Relaxed structures: EuMnCoAs2

Films of EuMnCoAs2 with (100) faces were cut to different thicknesses. Each has the bulk's composition, and bare surfaces. The in-plane lattice was held at the bulk's, and all atoms relaxed.

The (100) surface of EuMnCoAs2 (I-4m2), 3.9 Å film, spin-polarized, relaxed in PBEsol (doubtful):
10
Lattice="3.9296 0 0 0 10.5273 0 0 0 14.9649" pbc="T T F"
As 1.965 8.689 4.959
Mn 0 7.565 5.68
Eu 0 10.396 6.797
As 1.965 2.148 6.857
Co 1.965 8.049 7.148
Co 0 2.785 7.817
As 0 7.411 8.108
Eu 1.965 5.132 8.167
Mn 1.965 2.301 9.285
As 0 3.425 10.005

The (100) surface of EuMnCoAs2 (I-4m2), 5.9 Å film, spin-polarized, relaxed in PBEsol:
15
Lattice="3.9296 0 0 0 10.5273 0 0 0 16.9297" pbc="T T F"
As 1.965 1.616 6.203
Eu 1.965 5.063 6.441
As 1.965 9.198 6.479
Mn 0 7.982 6.645
Co 0 2.518 6.744
Eu 0 0.062 8.465
Mn 1.965 2.556 8.465
As 0 3.915 8.465
As 0 6.541 8.465
Co 1.965 7.866 8.465
Co 0 2.518 10.186
Mn 0 7.982 10.285
Eu 1.965 5.063 10.489
As 1.965 9.198 10.45
As 1.965 1.616 10.727

The (100) surface of EuMnCoAs2 (I-4m2), 7.9 Å film, spin-polarized, relaxed in PBEsol:
20
Lattice="3.9296 0 0 0 10.5273 0 0 0 18.8946" pbc="T T F"
As 1.965 8.915 6.192
As 1.965 1.897 6.383
Eu 1.965 5.014 6.531
Mn 0 7.734 6.545
Co 0 2.855 6.929
Eu 0 0.058 8.01
Co 1.965 7.734 8.261
As 0 6.504 8.539
Mn 1.965 2.731 8.606
As 0 3.931 8.881
As 1.965 9.195 10.013
Mn 0 7.994 10.289
As 1.965 1.24 10.355
Co 0 2.47 10.634
Eu 1.965 5.321 10.885
Co 1.965 8.119 11.966
Mn 1.965 2.47 12.349
Eu 0 10.277 12.364
As 0 7.161 12.512
As 0 3.651 12.703
